Relaxed structures: V5Si3

Films of V5Si3 with (101) faces were cut to different thicknesses. Each has the bulk's composition, and bare surfaces. The in-plane lattice was held at the bulk's, and all atoms relaxed.

V5Si3 (I4/mcm), relaxed in r2SCAN:
{"group": "I4/mcm", "cell": {"a": 9.352, "c": 4.695}, "sites": [["Si", "4a", 0, 0, 0.25], ["Si", "8h", 0.1659, 0.3341, 0.5], ["V", "4b", 0, 0.5, 0.25], ["V", "16k", 0.0745, 0.2245, 0]]}

The (101) surface of V5Si3 (I4/mcm), 4.2 Å film, relaxed in r2SCAN:
16
Lattice="7.0169 0.0004 0 -0.7859 6.9728 0 0 0 16.5542" pbc="T T F"
Si 0.434 5.86 6.939
V 5.165 5.065 7.042
Si 1.731 2.495 7.07
Si 4.575 0.059 7.22
V 6.838 0.95 7.197
V 4.163 2.554 7.406
V 2.64 4.772 7.614
V -0.122 3.676 8.204
V 2.481 0.487 8.35
V 5.95 6.364 8.941
V 5.213 1.609 9.149
Si 4.8 4.104 9.334
V 2.537 3.213 9.357
Si 0.627 1.668 9.484
V 3.425 6.071 9.512
Si 1.139 5.276 9.615

The (101) surface of V5Si3 (I4/mcm), 4.2 Å film, relaxed in PBEsol:
16
Lattice="6.9856 0 0 -0.7827 6.9416 0 0 0 16.5542" pbc="T T F"
Si 0.443 5.848 6.93
Si 1.732 2.462 7.095
V 5.14 5.043 7.067
Si 4.526 0.054 7.185
V 6.793 0.95 7.182
V 4.181 2.554 7.439
V 2.623 4.744 7.623
V -0.127 3.667 8.174
V 2.475 0.477 8.38
V 5.928 6.341 8.931
V 5.152 1.59 9.115
V 2.54 3.194 9.373
Si 4.808 4.09 9.37
Si 0.616 1.682 9.459
V 3.411 6.043 9.487
Si 1.122 5.237 9.625

The (101) surface of V5Si3 (I4/mcm), 6.3 Å film, relaxed in r2SCAN:
24
Lattice="7.0169 0.0004 0 -0.7859 6.9728 0 0 0 18.6436" pbc="T T F"
V 5.166 5.025 6.772
Si 0.475 5.887 7.004
Si 1.876 2.46 7.12
V 6.869 0.976 7.226
V 4.331 2.62 7.201
Si 4.668 0.009 7.546
V 2.732 4.747 7.526
V -0.167 3.609 7.952
V 2.511 0.493 8.549
Si 4.738 4.156 9.098
V 5.981 6.333 9.085
V 5.071 1.719 9.322
Si 1.144 5.177 9.322
Si 0.513 1.661 9.546
V 2.537 3.14 9.559
V 3.354 6.01 10.094
V -0.267 3.698 10.691
Si 3.417 1.127 11.098
V 0.539 6.707 11.118
V 6.049 1.085 11.443
V 4.132 3.423 11.417
Si 5.379 5.6 11.524
Si 1.925 4.591 11.639
V 1.329 2.184 11.871

The (101) surface of V5Si3 (I4/mcm), 6.3 Å film, relaxed in PBEsol:
24
Lattice="6.9856 0 0 -0.7827 6.9416 0 0 0 18.6436" pbc="T T F"
V 5.141 4.988 6.772
Si 0.475 5.873 7.006
Si 1.869 2.444 7.135
V 6.831 0.98 7.23
V 4.315 2.607 7.222
V 2.72 4.726 7.528
Si 4.644 0.002 7.554
V -0.171 3.598 7.953
V 2.5 0.49 8.563
Si 4.719 4.144 9.102
V 5.953 6.309 9.082
V 5.045 1.707 9.322
Si 1.139 5.154 9.322
Si 0.517 1.656 9.542
V 2.531 3.125 9.562
V 3.338 5.984 10.081
V -0.26 3.678 10.69
Si 3.395 1.118 11.09
V 0.537 6.677 11.116
V 6.02 1.083 11.421
V 4.122 3.401 11.414
Si 5.35 5.575 11.509
Si 1.928 4.574 11.638
V 1.309 2.17 11.871

The (101) surface of V5Si3 (I4/mcm), 8.4 Å film, relaxed in r2SCAN:
32
Lattice="7.0169 0.0004 0 -0.7859 6.9728 0 0 0 20.7331" pbc="T T F"
V 5.142 5.079 6.942
Si 1.837 2.459 7.024
Si 0.428 5.878 6.992
V 4.277 2.641 7.239
V 6.852 0.967 7.336
Si 4.577 0.044 7.441
V 2.677 4.716 7.535
V -0.148 3.579 8.014
V 2.443 0.53 8.492
V 5.956 6.303 9.123
V 5.117 1.703 9.228
Si 4.765 4.103 9.19
Si 1.113 5.206 9.308
V 2.514 3.123 9.446
Si 0.546 1.604 9.764
V 3.375 6.018 9.912
V -0.229 3.713 10.822
Si 3.385 1.154 10.969
V 0.632 6.607 11.287
Si 2.033 4.524 11.425
V 5.831 1.055 11.505
Si 5.398 5.628 11.543
V 4.207 3.427 11.61
V 1.488 2.228 12.242
V 3.294 6.152 12.719
V 0.468 5.014 13.198
Si 6.371 2.713 13.292
V 4.096 1.791 13.397
V 6.671 0.117 13.494
Si 2.095 0.298 13.709
Si 2.718 3.853 13.741
V 5.021 4.652 13.791

The (101) surface of V5Si3 (I4/mcm), 8.4 Å film, relaxed in PBEsol:
32
Lattice="6.9856 0 0 -0.7827 6.9416 0 0 0 20.7331" pbc="T T F"
V 5.121 5.023 6.916
Si 1.829 2.434 7.049
Si 0.437 5.861 6.996
V 6.817 0.961 7.341
V 4.267 2.62 7.265
Si 4.564 0.021 7.468
V 2.672 4.686 7.536
V -0.154 3.568 8.011
V 2.441 0.52 8.516
V 5.927 6.273 9.125
V 5.088 1.687 9.241
Si 4.738 4.088 9.19
Si 1.113 5.181 9.305
V 2.502 3.107 9.457
Si 0.548 1.596 9.756
V 3.363 5.994 9.937
V -0.232 3.692 10.796
Si 3.366 1.149 10.977
V 0.629 6.58 11.276
Si 2.018 4.506 11.428
V 5.811 1.058 11.492
Si 5.378 5.599 11.543
V 4.19 3.414 11.608
V 1.473 2.225 12.217
V 3.285 6.118 12.722
V 0.458 5.001 13.197
Si 6.335 2.724 13.265
V 4.083 1.784 13.393
V 6.632 0.125 13.469
Si 2.084 0.311 13.684
Si 2.694 3.825 13.737
V 4.995 4.663 13.817

The (101) surface of V5Si3 (I4/mcm), 10.4 Å film, relaxed in r2SCAN:
40
Lattice="7.0169 0.0004 0 -0.7859 6.9728 0 0 0 22.8226" pbc="T T F"
V 5.162 5.076 6.889
Si 1.861 2.465 7.029
Si 0.448 5.888 6.995
V 4.314 2.63 7.204
V 6.869 0.965 7.289
Si 4.612 0.039 7.457
V 2.707 4.717 7.532
V -0.132 3.587 7.993
V 2.473 0.534 8.499
Si 4.755 4.109 9.129
V 5.953 6.308 9.136
V 5.074 1.705 9.247
Si 1.131 5.233 9.29
V 2.526 3.126 9.467
Si 0.535 1.615 9.68
V 3.411 6.019 9.95
V -0.257 3.719 10.725
Si 3.43 1.135 11.058
V 0.64 6.651 11.286
V 5.874 1.035 11.411
Si 2.01 4.563 11.411
V 4.238 3.436 11.537
Si 5.461 5.59 11.765
V 1.425 2.216 12.098
V 3.3 6.119 12.872
Si 6.262 2.767 13.142
V 0.524 4.915 13.355
Si 2.774 3.765 13.533
V 6.629 0.316 13.575
Si 2.037 0.268 13.694
V 4.088 1.705 13.687
V 4.971 4.572 14.324
V 1.28 2.325 14.83
V 2.085 5.273 15.29
Si 4.239 6.642 15.366
V 5.693 2.016 15.533
V -0.169 6.636 15.619
Si 3.502 3.159 15.828
Si -0.059 4.18 15.794
V 2.952 0.78 15.934

The (101) surface of V5Si3 (I4/mcm), 10.4 Å film, relaxed in PBEsol:
40
Lattice="6.9856 0 0 -0.7827 6.9416 0 0 0 22.8226" pbc="T T F"
V 5.144 5.021 6.857
Si 0.457 5.873 7.002
Si 1.853 2.438 7.058
V 4.304 2.607 7.23
V 6.835 0.96 7.306
Si 4.603 0.01 7.496
V 2.702 4.689 7.527
V -0.14 3.576 7.992
V 2.472 0.523 8.53
Si 4.731 4.103 9.126
V 5.929 6.281 9.144
V 5.053 1.697 9.259
Si 1.132 5.205 9.292
V 2.523 3.111 9.475
Si 0.541 1.611 9.686
V 3.399 5.995 9.993
V -0.265 3.701 10.72
Si 3.413 1.141 11.062
V 0.644 6.627 11.286
V 5.847 1.03 11.411
Si 1.99 4.531 11.411
V 4.224 3.428 11.537
Si 5.448 5.565 11.76
V 1.418 2.197 12.103
V 3.287 6.095 12.83
Si 6.237 2.764 13.136
V 0.519 4.901 13.348
Si 2.756 3.753 13.531
V 6.6 0.315 13.564
Si 2.041 0.265 13.696
V 4.071 1.7 13.679
V 4.939 4.561 14.292
V 1.28 2.307 14.831
V 2.068 5.256 15.296
Si 4.191 6.62 15.326
V 5.667 2.004 15.517
V -0.181 6.615 15.592
Si 3.495 3.157 15.82
Si -0.074 4.161 15.764
V 2.906 0.778 15.966
